Computed properties of Al2Si2AsP (Cm)

This crystal was built from AlSiP (P3m1) by replacing 50% of the P by As in an ordered pattern.

How was it computed?
r2SCAN: meta-GGA DFT (our DFT code), gave the structure
G0W0@r2SCAN: many-body GW (VASP), at the r2SCAN geometry
PBEsol: plane-wave DFT (our DFT code), relaxed for itself

Computing times, on virtual CPUs of a shared Intel Xeon server
Method | k-points | One run
r2SCAN (our DFT code) | 6×6×6 | 2.8 min on 2 CPUs
PBEsol (our DFT code) | 6×6×6 | 2.9 min on 1 CPU
r2SCAN+D3(BJ) (our DFT code) | 6×6×6 | 1.8 min on 2 CPUs
HSE06 (VASP) | 3×3×3 | not given
DD-RSH-CAM (VASP) | 3×3×3 | not given
G0W0@r2SCAN (VASP) | 4×2×4 | not given
evGW0@r2SCAN (VASP) | 4×2×4 | not given
One run is the wall time to compute the 12-atom cell from scratch, at fixed geometry with those k-points, plus any analysis of its bands, orbitals and charges, which differs between methods. One run of DD-RSH-CAM (VASP) leaves out the run for its permittivity.

The G0W0@r2SCAN gap is rough, as its basis and k-mesh aren't fully converged. The formation energy's elemental references include orthorhombic P.

Where are the atoms?
The crystal is monoclinic (Cm). Its primitive cell in POSCAR format:
Al2Si2AsP
1.0
-3.9109 0 0
0 6.7674 0.0009
1.9554 -3.385 -9.6502
Al Si P As
4 4 2 2
Direct
0.0014 0.0093 0.0027
0.5015 0.4938 0.0031
0.8351 0.1745 0.6701
0.3319 0.659 0.6639
0.6296 0.6268 0.2593
0.1298 0.1325 0.2595
0.1668 0.8343 0.3337
0.6711 0.3367 0.3421
0.9573 0.2925 0.9145
0.7902 0.4562 0.5805
0.4577 0.7895 0.9154
0.2904 0.9577 0.5808

What does the calculation predict?
Band gap (eV): r2SCAN gives 1.32, G0W0@r2SCAN gives 1.72, PBEsol gives 0.93
Formation energy (eV/atom): r2SCAN gives −0.394, PBEsol gives −0.280
Volume per atom (Å³): r2SCAN gives 21.28, PBEsol gives 21.19
Mean static permittivity: r2SCAN gives 10.7

In r2SCAN the gap is indirect; the valence edge is mainly Si p and As p. The self-consistent evGW0@r2SCAN in the program VASP gives a band gap of 1.67 eV. RPA@r2SCAN in the program VASP has no result, as it didn't converge within the allowed steps.

What is known of its stability?
At 0 K, r2SCAN finds no imaginary vibration at the zone centre.